Relaxed structures: CsRbHgO2

In CsRbHgO2, every Rb atom was replaced by Na or K. Each began in the structure of CsRbHgO2, and the atoms and the lattice relaxed within its symmetry.

CsRbHgO2 (I4mm), relaxed in PBEsol (Quantum ESPRESSO):
{"group": "I4mm", "cell": {"a": 4.254, "c": 14.274}, "sites": [["Cs", "2a", 0, 0, 0.9992], ["Hg", "2a", 0, 0, 0.3327], ["O", "2a", 0, 0, 0.1952], ["O", "2a", 0, 0, 0.4702], ["Rb", "2a", 0, 0, 0.6669]]}

CsRbHgO2 (I4mm), relaxed in r2SCAN (VASP):
{"group": "I4mm", "cell": {"a": 4.291, "c": 14.507}, "sites": [["Cs", "2a", 0, 0, 0.9991], ["Hg", "2a", 0, 0, 0.3328], ["O", "2a", 0, 0, 0.1958], ["O", "2a", 0, 0, 0.4696], ["Rb", "2a", 0, 0, 0.6669]]}

CsRbHgO2 (I4mm), relaxed in LAK (VASP):
{"group": "I4mm", "cell": {"a": 4.3, "c": 14.648}, "sites": [["Cs", "2a", 0, 0, 0.0005], ["Hg", "2a", 0, 0, 0.3327], ["O", "2a", 0, 0, 0.1958], ["O", "2a", 0, 0, 0.4695], ["Rb", "2a", 0, 0, 0.6658]]}

CsRbHgO2 (I4mm), relaxed in AM05 (SIESTA):
{"group": "I4mm", "cell": {"a": 4.253, "c": 14.33}, "sites": [["Cs", "2a", 0, 0, 0.9962], ["Hg", "2a", 0, 0, 0.3326], ["O", "2a", 0, 0, 0.1945], ["O", "2a", 0, 0, 0.4705], ["Rb", "2a", 0, 0, 0.6705]]}

CsNaHgO2 (I4mm), unstable to distortion according to a learned potential, relaxed in PBEsol (Quantum ESPRESSO):
{"group": "I4mm", "cell": {"a": 4.16, "c": 13.595}, "sites": [["Cs", "2a", 0, 0, 0.9972], ["Hg", "2a", 0, 0, 0.3375], ["Na", "2a", 0, 0, 0.6534], ["O", "2a", 0, 0, 0.1938], ["O", "2a", 0, 0, 0.4825]]}

CsNaHgO2 (I4mm), unstable to distortion according to a learned potential, relaxed in r2SCAN (VASP):
{"group": "I4mm", "cell": {"a": 4.217, "c": 13.697}, "sites": [["Cs", "2a", 0, 0, 0.9957], ["Hg", "2a", 0, 0, 0.3383], ["Na", "2a", 0, 0, 0.652], ["O", "2a", 0, 0, 0.1941], ["O", "2a", 0, 0, 0.4842]]}

CsNaHgO2 (I4mm), unstable to distortion according to a learned potential, relaxed in LAK (VASP):
{"group": "I4mm", "cell": {"a": 4.258, "c": 13.796}, "sites": [["Cs", "2a", 0, 0, 0.9969], ["Hg", "2a", 0, 0, 0.3387], ["Na", "2a", 0, 0, 0.6496], ["O", "2a", 0, 0, 0.1943], ["O", "2a", 0, 0, 0.4849]]}

CsNaHgO2 (I4mm), unstable to distortion according to a learned potential, relaxed in AM05 (SIESTA):
{"group": "I4mm", "cell": {"a": 4.137, "c": 13.746}, "sites": [["Cs", "2a", 0, 0, 0.9972], ["Hg", "2a", 0, 0, 0.3367], ["Na", "2a", 0, 0, 0.6559], ["O", "2a", 0, 0, 0.1934], ["O", "2a", 0, 0, 0.4811]]}

CsKHgO2 (I4mm), relaxed in PBEsol (Quantum ESPRESSO) (doubtful: two programs disagree under PBEsol):
{"group": "I4mm", "cell": {"a": 4.17, "c": 14.182}, "sites": [["Cs", "2a", 0, 0, 0.0003], ["Hg", "2a", 0, 0, 0.333], ["K", "2a", 0, 0, 0.6649], ["O", "2a", 0, 0, 0.1946], ["O", "2a", 0, 0, 0.4714]]}

CsKHgO2 (I4mm), relaxed in r2SCAN (VASP) (doubtful: two programs disagree under PBEsol):
{"group": "I4mm", "cell": {"a": 4.205, "c": 14.421}, "sites": [["Cs", "2a", 0, 0, 0.0005], ["Hg", "2a", 0, 0, 0.333], ["K", "2a", 0, 0, 0.6648], ["O", "2a", 0, 0, 0.1952], ["O", "2a", 0, 0, 0.4707]]}

CsKHgO2 (I4mm), relaxed in LAK (VASP):
{"group": "I4mm", "cell": {"a": 4.216, "c": 14.56}, "sites": [["Cs", "2a", 0, 0, 0.002], ["Hg", "2a", 0, 0, 0.3329], ["K", "2a", 0, 0, 0.6637], ["O", "2a", 0, 0, 0.1951], ["O", "2a", 0, 0, 0.4706]]}

CsKHgO2 (I4mm), relaxed in AM05 (SIESTA):
{"group": "I4mm", "cell": {"a": 4.081, "c": 14.802}, "sites": [["Cs", "2a", 0, 0, 0.0018], ["Hg", "2a", 0, 0, 0.3295], ["K", "2a", 0, 0, 0.6751], ["O", "2a", 0, 0, 0.1953], ["O", "2a", 0, 0, 0.4625]]}

CsKHgO2 (I4mm), held on the lattice of CsRbHgO2, relaxed in HSE06 (VASP):
{"group": "I4mm", "cell": {"a": 4.339, "c": 14.51}, "sites": [["Cs", "2a", 0, 0, 0.0006], ["Hg", "2a", 0, 0, 0.3335], ["K", "2a", 0, 0, 0.6629], ["O", "2a", 0, 0, 0.197], ["O", "2a", 0, 0, 0.4702]]}

CsKHgO2 (I4mm), held on the lattice of CsRbHgO2, relaxed in PBEsol (Quantum ESPRESSO):
{"group": "I4mm", "cell": {"a": 4.254, "c": 14.274}, "sites": [["Cs", "2a", 0, 0, 0.0001], ["Hg", "2a", 0, 0, 0.3334], ["K", "2a", 0, 0, 0.6639], ["O", "2a", 0, 0, 0.1956], ["O", "2a", 0, 0, 0.4713]]}

CsKHgO2 (I4mm), held on the lattice of CsRbHgO2, relaxed in r2SCAN (VASP):
{"group": "I4mm", "cell": {"a": 4.291, "c": 14.508}, "sites": [["Cs", "2a", 0, 0, 0.9999], ["Hg", "2a", 0, 0, 0.3334], ["K", "2a", 0, 0, 0.6643], ["O", "2a", 0, 0, 0.1961], ["O", "2a", 0, 0, 0.4707]]}

CsKHgO2 (I4mm), held on the lattice of CsRbHgO2, relaxed in LAK (VASP):
{"group": "I4mm", "cell": {"a": 4.3, "c": 14.647}, "sites": [["Cs", "2a", 0, 0, 0.0014], ["Hg", "2a", 0, 0, 0.3333], ["K", "2a", 0, 0, 0.663], ["O", "2a", 0, 0, 0.196], ["O", "2a", 0, 0, 0.4707]]}

CsKHgO2 (I4mm), held on the lattice of CsRbHgO2, relaxed in AM05 (SIESTA):
{"group": "I4mm", "cell": {"a": 4.253, "c": 14.332}, "sites": [["Cs", "2a", 0, 0, 0.9971], ["Hg", "2a", 0, 0, 0.3328], ["K", "2a", 0, 0, 0.6688], ["O", "2a", 0, 0, 0.1945], ["O", "2a", 0, 0, 0.4711]]}
